Relaxed structures: Cs2PtI6

In Cs2PtI6, one Pt atom in 4 was replaced by Ga or In. All runs used one cell of 36 atoms, in which the atoms and the lattice relaxed.

Ga substituting for Pt in Cs2PtI6 (Fm-3m), 1 in 4, spin-polarized, relaxed in PBEsol (VASP):
{"group": "Pm-3m", "cell": {"a": 11.259}, "sites": [["Cs", "8g", 0.2495, 0.2495, 0.2495], ["Ga", "1a", 0, 0, 0], ["I", "6e", 0, 0, 0.2476], ["I", "6f", 0.2376, 0.5, 0.5], ["I", "12h", 0, 0.2627, 0.5], ["Pt", "3c", 0, 0.5, 0.5]]}

In substituting for Pt in Cs2PtI6 (Fm-3m), 1 in 4, spin-polarized, relaxed in PBEsol (VASP):
{"group": "Pm-3m", "cell": {"a": 11.301}, "sites": [["Cs", "8g", 0.2496, 0.2496, 0.2496], ["I", "6e", 0, 0, 0.2582], ["I", "6f", 0.2368, 0.5, 0.5], ["I", "12h", 0, 0.2638, 0.5], ["In", "1a", 0, 0, 0], ["Pt", "3c", 0, 0.5, 0.5]]}

In substituting for Pt in Cs2PtI6 (Fm-3m), 1 in 4, spin-polarized, relaxed in r2SCAN (VASP):
{"group": "Pm-3m", "cell": {"a": 11.592}, "sites": [["Cs", "8g", 0.2486, 0.2486, 0.2486], ["I", "6e", 0, 0, 0.2537], ["I", "6f", 0.233, 0.5, 0.5], ["I", "12h", 0, 0.2676, 0.5], ["In", "1a", 0, 0, 0], ["Pt", "3c", 0, 0.5, 0.5]]}
